Computed properties of BaNi2Bi2O (P4/mmm)

BaNi2Bi2O was built from BaCr2Bi2O (P4/mmm; itself made from BaTi2Sb2O by substitution) by replacing Cr by Ni.

How was it computed?
PBE: plane-wave DFT (VASP), gave the structure
LDA+U: plane-wave DFT (GPAW; U = 3.7 eV on Cr 3d, U = 6.2 eV on Ni 3d), at the PBE geometry
LAK: meta-GGA DFT (VASP), at the PBE geometry

Computing times, on virtual CPUs of a shared server
Method | k-points | One run
PBE (VASP) | 10×10×5 | not given
LDA+U (GPAW) | 10×10×5 | 3.5 min on 8 CPUs
LAK (VASP) | 10×10×5 | not given
One run is the wall time to compute the 6-atom cell from scratch, at fixed geometry with those k-points, plus any analysis of its bands, orbitals and charges, which differs between methods.

The cell's proportions changed by 37% as it relaxed. A machine-learned potential finds that this structure, once disturbed, distorts and gains at least 87 meV per atom. The density of states is a broadened average over interpolated bands, and can be 20% or more from the value at the Fermi level itself. The properties listed below are for a state without spin. A further run found that under PBE a magnetic state lies lower, so the missing moment comes from the set-up and isn't that functional's prediction.

Where are the atoms?
The crystal is tetragonal (P4/mmm). Its primitive cell in extended XYZ format, in Å:
6
Lattice="4.433 0 0 0 4.433 0 0 0 6.5193" pbc="T T T"
O 0 0 3.26
Ni 2.217 0 3.26
Ni 0 2.217 3.26
Ba 0 0 0
Bi 2.217 2.217 4.847
Bi 2.217 2.217 1.672

What does the calculation predict?
Formation energy (eV/atom): PBE gives −0.362
Volume per atom (Å³): PBE gives 21.35
Density of states at E_F (states/eV per atom): PBE gives 0.68, LDA+U gives 0.55, LAK gives 0.56

It has no band gap in PBE, and the states at the Fermi level are mainly Ni d. The machine-learned potential MACE-MPA-0 has no result, as it relaxes the crystal to another structure.